Crystal record: Hg3STe2 (C2)

The starting structure is that of HgTe (P3_221), with 1/3 of the Te replaced by S in one ordered arrangement.

Our DFT code relaxed the cell in r2SCAN, with our DFT code's soft PAW datasets, plane waves to 500 eV, Gaussian smearing of 0.1 eV. That geometry also served for the hybrid r2SCAN0+SOC (our DFT code). A copy was also relaxed with the hybrid HSE06 (our DFT code) and PBEsol (our DFT code).

Computing times, on virtual CPUs of a shared AMD EPYC server
Method | k-points | One run
r2SCAN (our DFT code) | 10×10×4 | 4.3 min on 1 CPU
r2SCAN (VASP) | 10×10×4 | not given
PBEsol (our DFT code) | 10×10×4 | 2.2 min on 1 CPU
OFR2 (VASP) | 10×10×4 | not given
HSE06 (our DFT code) | 10×10×4 | 1.8 min on 12 CPUs
r2SCAN0+SOC (our DFT code) | 6×6×2 | 5.9 min on 8 CPUs
One run is the wall time to compute the 6-atom cell from scratch, at fixed geometry with those k-points, plus any analysis of its bands, orbitals and charges, which differs between methods.

The formation energy's elemental references include the S8 molecule. r2SCAN0 is a global hybrid on r2SCAN. r2SCAN0 typically makes a semiconductor's gap 0.7 eV too wide.

The crystal is monoclinic (C2). Its primitive cell in POSCAR format:
Hg3STe2
1.0
3.9262 -2.3363 -0.0749
3.9262 2.3363 -0.0749
-0.192 0 10.0924
S Te Hg
1 2 3
Direct
0.525 0.475 0.5
0.4901 0.0221 0.8285
0.9779 0.5099 0.1715
0.7155 0.0181 0.3443
0.3096 0.6904 0
0.9819 0.2845 0.6557

Property | Method and value
Band gap (eV) | r2SCAN gives 1.04, HSE06 gives 1.57, PBEsol gives 0.49, r2SCAN0+SOC gives 2.07
Formation energy (eV/atom) | r2SCAN gives −0.182, HSE06 gives −0.212, PBEsol gives −0.120
Volume per atom (Å³) | r2SCAN gives 30.85, HSE06 gives 31.97, PBEsol gives 28.04
Bulk modulus (GPa) | PBEsol gives 23
Harmonic-mean electron mass (m_e) | r2SCAN gives 0.345, PBEsol gives 0.328
Harmonic-mean hole mass (m_e) | r2SCAN gives 0.71, PBEsol gives 0.64
Shear modulus (GPa) | PBEsol gives 13
Debye temperature from elasticity (K) | PBEsol gives 131
Highest TO phonon at Γ (cm⁻¹) | r2SCAN gives 317, PBEsol gives 295

In r2SCAN the gap is indirect; the valence edge is mainly Te p; the conduction edge is mainly Te p and Hg s.

At 0 K, r2SCAN finds no imaginary vibration at the zone centre.